Ti3Pt3Ge2Si (C222)

This crystal was derived from Ti3Pt3Ge2Si (I-4m2; itself made from TiPtGe by substitution) by rearranging the Si and Ge atoms into a pattern of space group C222.

PBE: plane-wave DFT (GPAW), gave the structure
HSE03: hybrid DFT (VASP), at the PBE geometry
PET-MAD-S 1.6+D3(BJ): machine-learned potential, relaxed for itself

Computing times, on virtual CPUs of a shared server
Method | k-points | One run
PBE (GPAW) | 3×3×3 | 5.4 min on 6 CPUs
r2SCAN (VASP) | 3×3×3 | not given
HSE03 (VASP) | 2×2×2 | not given
PET-MAD-S 1.6+D3(BJ) | n/a | under 1 s on 1 CPU
One run is the wall time to compute the 18-atom cell from scratch, at fixed geometry with those k-points, plus any analysis of its bands, orbitals and charges, which differs between methods.

Spin-orbit coupling is left out of the properties listed below, though the crystal holds Pt.

The crystal is orthorhombic (C222). Its primitive cell in POSCAR format:
Ti3Pt3Ge2Si
1.0
-4.2148 4.2148 0
-4.2136 -4.2136 0
2.1068 2.1068 8.934
Si Ge Ti Pt
2 4 6 6
Direct
0 0.0002 0.0004
0 0.6664 0.3329
0.5 0.5002 0.0005
0.5 0.1664 0.3329
0 0.3333 0.6667
0.5 0.8333 0.6667
0.5 0.3333 0.6667
0 0.8333 0.6667
0 0.1662 0.3324
0.5 0.6658 0.3317
0 0.5005 0.0009
0.5 0.0008 0.0017
0.7582 0.8333 0.1667
0.2418 0.3333 0.1667
0.7532 0.1638 0.8364
0.2468 0.6726 0.8364
0.7532 0.5029 0.497
0.2468 0.9941 0.497

Property | Method and value
Band gap (eV) | PBE gives 0.86, HSE03 gives 1.45
Formation energy (eV/atom) | PBE gives −0.877, PET-MAD-S 1.6+D3(BJ) gives −0.990
Volume per atom (Å³) | PBE gives 17.63, PET-MAD-S 1.6+D3(BJ) gives 17.03
Bulk modulus (GPa) | PET-MAD-S 1.6+D3(BJ) gives 170

In PBE the gap is nearly direct in this ordered cell; the valence edge is mainly Ti d; the conduction edge is mainly Ti d.

At 0 K, PET-MAD-S 1.6+D3(BJ) finds no imaginary vibration in a supercell of 72 atoms.